Computed properties of SrLa (P4/nmm)

This crystal was modelled from CaLa (P4/nmm) by replacing Ca by Sr.

We optimised the atoms and lattice with plane-wave PBEsol in our DFT code, keeping the symmetry. For comparison we relaxed it with the machine-learned potential MACE-MPA-0.

Computing times, on virtual CPUs of a shared AMD EPYC server
Method | k-points | One run
PBEsol (our DFT code) | 9×9×3 | 19 s on 1 CPU
revTPSS (VASP) | 9×9×3 | not given
mBEEF (VASP) | 9×9×3 | not given
HSE06 (our DFT code) | 7×7×3 | 46 s on 2 CPUs
MACE-MPA-0 | n/a | under 1 s on 1 CPU
One run is the wall time to compute the 4-atom cell from scratch, at fixed geometry with those k-points, plus any analysis of its bands, orbitals and charges, which differs between methods.

The plasma energy is the unscreened one, from the bands' slopes on the Fermi surface, which was sampled on a fine grid of its own, and not on the k-mesh. It is not the plasmon's energy, which is shifted by transitions between bands. Among metals that have been measured, Drude fits to optical data mostly come within 10% of such values for simple and noble metals. They are up to about 40% lower for transition metals and their compounds, and lower still for strongly correlated ones. The mean over directions is a root mean square, and can be far from the value in any one direction: here the values in the basal plane and along c differ by a factor of up to 2.3. The resistivity is only the part that phonons cause in a perfect, ordered crystal, by the Boltzmann equation with harmonic phonons and no thermal expansion. In tests, half of 74 compounds measured 1.1 to 2 times r2SCAN's value, or 1.2 to 2.1 times PBEsol's, in part from their defects. A quarter measured more, carbides often several times as much, and a few about a third less than was computed. With a mean free path under about 3 nm a real metal's resistivity begins to saturate. That is left out, and may be why PBEsol puts titanium's and vanadium's about 25% high. The mean over directions is the inverse of the mean conductivity, and is near a polycrystal's value.

The crystal is tetragonal (P4/nmm). Its primitive cell in extended XYZ format, in Å:
4
Lattice="3.8346 0 0 0 3.8346 0 0 0 11.4057" pbc="T T T"
Sr 1.917 0 1.631
Sr 0 1.917 9.775
La 1.917 0 6.851
La 0 1.917 4.554

Method | Formation energy (eV/atom) | Volume per atom (Å³) | Resistivity from phonons at 300 K (mean over directions), in μΩ cm | Drude plasma energy (mean over directions), in eV
PBEsol | 0.071 | 41.93 | 86.7 | 2.80
MACE-MPA-0 | 0.062 | 44.42 | n/a | n/a

It has no band gap in PBEsol. It has none in HSE06 either.

At 0 K, PBEsol finds no imaginary vibration in a supercell of 128 atoms. In PBEsol it is unstable against its elements.